Relaxed structures: InGa3N2As2

One point defect at a time was put into InGa3N2As2: Ga vacancy (site 1 of 3); As vacancy (next to 4 Ga). The perfect cell has 32 atoms. Its lattice was held, and the atoms relaxed.

A neutral Ga vacancy (site 1 of 3) in InGa3N2As2 (Pm), 32-atom cell, relaxed in r2SCAN (doubtful: the result may have an error that comes from the set-up or the analysis):
31
Lattice="-6.0715 0 -6.3828 6.078 0 -6.3891 6.0747 -7.32 -0.0031" pbc="T T T"
Ga 0.259 0 -11.775
As 3.887 -3.601 -11.648
N 0.803 -1.822 -10.758
Ga 2.734 -1.775 -10.571
As 3.697 -5.49 -8.64
As -2.378 -1.83 -8.637
In 6.34 -5.548 -8.425
In 0.265 -1.772 -8.422
As 3.659 -1.505 -8.251
Ga 2.789 -3.635 -7.4
Ga -3.278 0 -7.372
N 0.842 -3.665 -7.294
N 6.917 -3.655 -7.297
N 0.696 0 -7.296
As 3.822 0 -5.831
Ga 0.278 0 -5.429
Ga 0.299 -3.665 -5.345
As 3.884 -3.719 -5.262
Ga 6.374 -3.655 -5.348
As -2.197 0 -5.253
Ga 8.825 -5.549 -4.463
Ga 2.75 -1.771 -4.46
N 0.8 -5.498 -4.372
N 6.883 -5.485 -4.424
N 0.809 -1.835 -4.42
Ga 2.731 -5.545 -4.185
In 6.293 -5.485 -2.125
In 0.218 -1.835 -2.122
As 3.656 -5.815 -1.865
Ga 2.786 -3.685 -1.014
N 0.867 0 -0.93

A neutral Ga vacancy (site 1 of 3) in InGa3N2As2 (Pm), 32-atom cell, relaxed in PBEsol (doubtful: the result may have an error that comes from the set-up or the analysis):
31
Lattice="-6.0868 0 -6.3563 6.0918 0 -6.3611 6.0893 -7.2924 -0.0024" pbc="T T T"
Ga 0.258 0 -11.714
As 3.903 -3.596 -11.601
N 0.798 -1.818 -10.709
Ga 2.731 -1.777 -10.528
As 3.717 -5.461 -8.597
As -2.373 -1.831 -8.595
In 6.357 -5.526 -8.399
In 0.267 -1.767 -8.397
As 3.661 -1.441 -8.209
Ga 2.783 -3.605 -7.374
N 0.837 -3.651 -7.271
N 6.926 -3.642 -7.273
Ga -3.297 0 -7.331
N 0.735 0 -7.276
As 3.837 0 -5.805
Ga 0.3 0 -5.406
Ga 0.307 -3.65 -5.319
Ga 6.396 -3.642 -5.322
As 3.9 -3.697 -5.243
As -2.183 0 -5.223
N 0.795 -5.474 -4.35
N 6.894 -5.469 -4.402
Ga 8.836 -5.539 -4.439
N 0.804 -1.824 -4.399
Ga 2.747 -1.753 -4.437
Ga 2.728 -5.516 -4.169
In 6.297 -5.469 -2.118
In 0.208 -1.823 -2.116
As 3.659 -5.852 -1.851
Ga 2.78 -3.688 -1.016
N 0.865 0 -0.924

A neutral As vacancy (next to 4 Ga) in InGa3N2As2 (Pm), 32-atom cell, relaxed in r2SCAN:
31
Lattice="-6.0715 0 -6.3828 6.078 0 -6.3891 6.0747 -7.32 -0.0031" pbc="T T T"
As 3.852 -3.6 -11.7
Ga 0.149 0 -11.723
Ga 2.705 -1.57 -10.954
N 0.755 -1.803 -10.814
Ga 2.786 -5.449 -10.581
As 3.681 -1.775 -8.742
In 6.303 -5.492 -8.519
In 0.228 -1.828 -8.516
As 3.663 -5.596 -8.346
As -2.412 -1.724 -8.343
Ga 2.784 -3.586 -7.454
Ga 2.806 0 -7.452
N 6.905 -3.673 -7.323
N 0.831 -3.647 -7.32
N 0.833 0 -7.299
Ga -3.357 0 -6.893
Ga 0.278 -3.659 -5.379
Ga 6.353 -3.661 -5.382
As 3.849 -3.72 -5.315
Ga 0.67 0 -5.332
As 3.787 0 -5.3
Ga 2.701 -5.75 -4.568
N 0.752 -5.517 -4.428
N 6.894 -5.508 -4.39
N 0.82 -1.812 -4.386
Ga 2.783 -1.871 -4.195
As 3.678 -5.545 -2.356
In 6.317 -5.509 -2.083
In 0.242 -1.811 -2.08
Ga 2.781 -3.734 -1.068
N 0.767 0 -0.851

A neutral As vacancy (next to 4 Ga) in InGa3N2As2 (Pm), 32-atom cell, relaxed in PBEsol:
31
Lattice="-6.0868 0 -6.3563 6.0918 0 -6.3611 6.0893 -7.2924 -0.0024" pbc="T T T"
Ga 0.14 0 -11.668
As 3.866 -3.581 -11.647
Ga 2.702 -1.544 -10.925
N 0.748 -1.798 -10.761
Ga 2.787 -5.419 -10.524
As 3.699 -1.772 -8.724
In 6.318 -5.472 -8.485
In 0.229 -1.821 -8.483
As 3.68 -5.586 -8.299
As -2.409 -1.706 -8.296
Ga 2.787 -3.568 -7.425
Ga 2.813 0 -7.43
N 6.92 -3.659 -7.294
N 0.831 -3.633 -7.292
N 0.838 0 -7.277
Ga -3.378 0 -6.847
Ga 6.373 -3.646 -5.351
As 3.863 -3.712 -5.288
Ga 0.284 -3.646 -5.348
Ga 0.696 0 -5.307
As 3.789 0 -5.274
Ga 2.699 -5.749 -4.567
N 0.745 -5.495 -4.402
N 6.909 -5.48 -4.363
N 0.819 -1.813 -4.36
Ga 2.785 -1.874 -4.166
As 3.696 -5.52 -2.365
In 6.33 -5.486 -2.075
In 0.24 -1.806 -2.073
Ga 2.784 -3.725 -1.066
N 0.761 0 -0.853
